Relaxed structures: Mg2HfZrN4

In Mg2HfZrN4, a fraction x of the Mg atoms was replaced by Ca. Every composition used one cell of 8 atoms with 2 of these sites, and the atoms and the lattice relaxed.

Mg2HfZrN4 (P2/m), relaxed in LDA (VASP):
{"group": "P2/m", "cell": {"a": 5.369, "b": 3.162, "c": 5.476, "beta": 109.88}, "sites": [["Hf", "1e", 0.5, 0.5, 0], ["Mg", "1a", 0, 0, 0], ["Mg", "1f", 0, 0.5, 0.5], ["N", "2m", 0.2619, 0, 0.7563], ["N", "2n", 0.2613, 0.5, 0.2514], ["Zr", "1g", 0.5, 0, 0.5]]}

Mg2HfZrN4 (P2/m), relaxed in MS-PBEl (VASP):
{"group": "P2/m", "cell": {"a": 5.461, "b": 3.201, "c": 5.545, "beta": 109.79}, "sites": [["Hf", "1e", 0.5, 0.5, 0], ["Mg", "1a", 0, 0, 0], ["Mg", "1f", 0, 0.5, 0.5], ["N", "2m", 0.2631, 0, 0.7568], ["N", "2n", 0.2625, 0.5, 0.2516], ["Zr", "1g", 0.5, 0, 0.5]]}

CaMgHfZrN4 (P2/m), relaxed in PBEsol (our DFT code):
{"group": "P2/m", "cell": {"a": 5.606, "b": 3.234, "c": 5.685, "beta": 109.43}, "sites": [["Ca", "1a", 0, 0, 0], ["Hf", "1f", 0, 0.5, 0.5], ["Mg", "1e", 0.5, 0.5, 0], ["N", "2m", 0.2449, 0, 0.7269], ["N", "2n", 0.2601, 0.5, 0.28], ["Zr", "1g", 0.5, 0, 0.5]]}

CaMgHfZrN4 (P2/m), relaxed in r2SCAN (our DFT code):
{"group": "P2/m", "cell": {"a": 5.638, "b": 3.252, "c": 5.715, "beta": 109.45}, "sites": [["Ca", "1a", 0, 0, 0], ["Hf", "1f", 0, 0.5, 0.5], ["Mg", "1e", 0.5, 0.5, 0], ["N", "2m", 0.245, 0, 0.7268], ["N", "2n", 0.2602, 0.5, 0.2806], ["Zr", "1g", 0.5, 0, 0.5]]}

CaMgHfZrN4 (P2/m), relaxed in LDA (VASP):
{"group": "P2/m", "cell": {"a": 5.563, "b": 3.21, "c": 5.631, "beta": 109.47}, "sites": [["Ca", "1a", 0, 0, 0], ["Hf", "1f", 0, 0.5, 0.5], ["Mg", "1e", 0.5, 0.5, 0], ["N", "2m", 0.2445, 0, 0.7274], ["N", "2n", 0.2592, 0.5, 0.279], ["Zr", "1g", 0.5, 0, 0.5]]}

CaMgHfZrN4 (P2/m), relaxed in MS-PBEl (VASP):
{"group": "P2/m", "cell": {"a": 5.651, "b": 3.26, "c": 5.749, "beta": 109.41}, "sites": [["Ca", "1a", 0, 0, 0], ["Hf", "1f", 0, 0.5, 0.5], ["Mg", "1e", 0.5, 0.5, 0], ["N", "2m", 0.2444, 0, 0.7256], ["N", "2n", 0.2601, 0.5, 0.2821], ["Zr", "1g", 0.5, 0, 0.5]]}

Ca2HfZrN4 (P2/m), relaxed in PBEsol (our DFT code):
{"group": "P2/m", "cell": {"a": 5.668, "b": 3.273, "c": 5.864, "beta": 108.8}, "sites": [["Ca", "1a", 0, 0, 0], ["Ca", "1e", 0.5, 0.5, 0], ["Hf", "1f", 0, 0.5, 0.5], ["N", "2m", 0.2365, 0, 0.7147], ["N", "2n", 0.26, 0.5, 0.285], ["Zr", "1g", 0.5, 0, 0.5]]}

Ca2HfZrN4 (P2/m), relaxed in r2SCAN (our DFT code):
{"group": "P2/m", "cell": {"a": 5.706, "b": 3.294, "c": 5.904, "beta": 108.79}, "sites": [["Ca", "1a", 0, 0, 0], ["Ca", "1e", 0.5, 0.5, 0], ["Hf", "1f", 0, 0.5, 0.5], ["N", "2m", 0.236, 0, 0.7137], ["N", "2n", 0.26, 0.5, 0.2859], ["Zr", "1g", 0.5, 0, 0.5]]}

Ca2HfZrN4 (P2/m), relaxed in LDA (VASP):
{"group": "P2/m", "cell": {"a": 5.625, "b": 3.248, "c": 5.809, "beta": 108.84}, "sites": [["Ca", "1a", 0, 0, 0], ["Ca", "1e", 0.5, 0.5, 0], ["Hf", "1f", 0, 0.5, 0.5], ["N", "2m", 0.2361, 0, 0.7151], ["N", "2n", 0.259, 0.5, 0.2841], ["Zr", "1g", 0.5, 0, 0.5]]}

Ca2HfZrN4 (P2/m), relaxed in MS-PBEl (VASP):
{"group": "P2/m", "cell": {"a": 5.727, "b": 3.306, "c": 5.946, "beta": 108.72}, "sites": [["Ca", "1a", 0, 0, 0], ["Ca", "1e", 0.5, 0.5, 0], ["Hf", "1f", 0, 0.5, 0.5], ["N", "2m", 0.2348, 0, 0.7119], ["N", "2n", 0.26, 0.5, 0.2873], ["Zr", "1g", 0.5, 0, 0.5]]}
